Crystal record: Ti2TaPb (P4/mmm)

This crystal was built from Ti2TaBi (P4/mmm) by replacing Bi by Pb.

Method
Structure relaxed by r2SCAN in the program VASP. Relaxed separately: PBEsol (VASP).

Computing times, on virtual CPUs of a shared Intel Xeon server
Method | k-points | One run
r2SCAN (VASP) | 10×10×6 | not given
PBEsol (VASP) | 10×10×6 | not given
TPSS (VASP) | 10×10×6 | not given
TM (VASP) | 10×10×6 | not given
HSE06 (VASP) | 10×10×6 | not given
PBEsol+DMFT (w2dynamics) | 16×16×8 | 5.9 min on 8 CPUs
One run is the wall time to compute the 4-atom cell from scratch, at fixed geometry with those k-points, plus any analysis of its bands, orbitals and charges, which differs between methods. HSE06 (VASP) takes its exact exchange from every second k-point along each axis. DMFT's k-points and times are for primitive cells, which can have fewer atoms, and one run covers its bands and all the iterations of its loop.

The thermal expansion is from quasi-harmonic theory to first order, for the perfect crystal. Against 74 measured crystals, r2SCAN's mean coefficient was typically 10% off, and one time in ten 30% or more. PBEsol's was no worse, at 9% and 21%. The phonons were computed in supercells, with k-meshes of their own and a smearing of 0.3 eV. The learned potential's expansion is only a rough guide: typically 10% off PBEsol's, and at times a third or more. A metal's electrons add a small part, which the learned potential leaves out. The heat capacity is that of harmonic phonons and any free electrons at the static lattice, with the work of expansion. Against 65 measured crystals, the heat capacity in r2SCAN or PBEsol was typically 1.5% off, and one time in ten 5% or more.

Structure
data_Ti2TaPb
_symmetry_space_group_name_H-M 'P4/mmm'
_symmetry_Int_Tables_number 123
_cell_length_a 3.448
_cell_length_b 3.448
_cell_length_c 6.296
_cell_angle_alpha 90
_cell_angle_beta 90
_cell_angle_gamma 90
loop_
_atom_site_label
_atom_site_fract_x
_atom_site_fract_y
_atom_site_fract_z
Ti1 0 0 0.2303
Ta1 0.5 0.5 0
Pb1 0.5 0.5 0.5

Stability
At 0 K, r2SCAN finds no imaginary vibration at the zone centre.

Properties
Formation energy (eV/atom): r2SCAN gives −0.111, PBEsol gives −0.105
Volume per atom (Å³): r2SCAN gives 18.71, PBEsol gives 18.21
Mean linear thermal expansion coefficient at 300 K (10⁻⁶/K): r2SCAN gives 9.02, PBEsol gives 9.29
Heat capacity at constant pressure at 300 K (J/(K·mol of atoms)): r2SCAN gives 24.4, PBEsol gives 24.4

It has no band gap in r2SCAN, and the states at the Fermi level are mainly Ti d and Ta d. It has none in HSE06 either. Dynamical mean-field theory (PBEsol+DMFT in w2dynamics; U = 3.7 eV and J = 0.57 eV on Ti d) describes the paramagnet at 600 K. Such results depend on U and J. The paramagnet is a Fermi liquid. It has a mass enhancement of 1.1 and no large unscreened d moment.